Computed properties of Ca2SnSe4 (Pbam)

The starting structure is a calculated one from the Alexandria database (agm003450255).

The geometry is from HSE06 (our DFT code, 420 eV cutoff) under symmetry constraints. Single-point runs followed with r2SCAN+SOC (our DFT code) and TASK (VASP). Values from r2SCAN (our DFT code) follow a separate relaxation.

Computing times, on virtual CPUs of a shared AMD EPYC server
Method | k-points | One run
HSE06 (our DFT code) | 3×2×6 | 59 s on 4 CPUs
r2SCAN (our DFT code) | 3×2×6 | 70 s on 1 CPU
r2SCAN+SOC (our DFT code) | 3×2×6 | 45 s on 4 CPUs
TASK (VASP) | 3×2×6 | not given
HSEsol (our DFT code) | 2×2×5 | 73 s on 2 CPUs
One run is the wall time to compute the 14-atom cell from scratch, at fixed geometry with those k-points, plus any analysis of its bands, orbitals and charges, which differs between methods. Semilocal runs correct the energies, forces and stresses of HSEsol (our DFT code) for a coarse k-mesh, and a single run's time leaves them out.

TASK is a meta-GGA for band gaps, whose exchange depends strongly on the kinetic energy density, with LDA correlation.

Property | HSE06 | r2SCAN | r2SCAN+SOC | TASK
Band gap (eV) | 0.91 | 0.46 | 0.47 | 0.98
Formation energy (eV/atom) | −1.382 | −1.461 | n/a | n/a
Volume per atom (Å³) | 26.23 | 26.27 | n/a | n/a
Harmonic-mean electron mass (m_e) | n/a | 0.295 | 0.308 | 0.323

In HSE06 the gap is indirect. PBEsol in our DFT code disagrees on the band gap, giving 0.04 eV. LDA in the program VASP disagrees on the band gap, giving 0.13 eV. The machine-learned potential MACE-MPA-0 has no result, as it relaxes the parent to another structure.

At 0 K, PBEsol in our DFT code finds no imaginary vibration at the zone centre.

{"space_group": "Pbam (No. 55)", "abc_angstrom": [7.45, 11.894, 4.144], "angles": [90, 90, 90], "sites": [["Ca", "4g", 0.0975, 0.3142, 0], ["Se", "4g", 0.2357, 0.051, 0], ["Se", "4h", 0.3764, 0.2942, 0.5], ["Sn", "2b", 0, 0, 0.5]]}

Ca has 7 Se at 2.94 to 3.30 Å; Sn has 6 Se at 2.62 to 2.78 Å.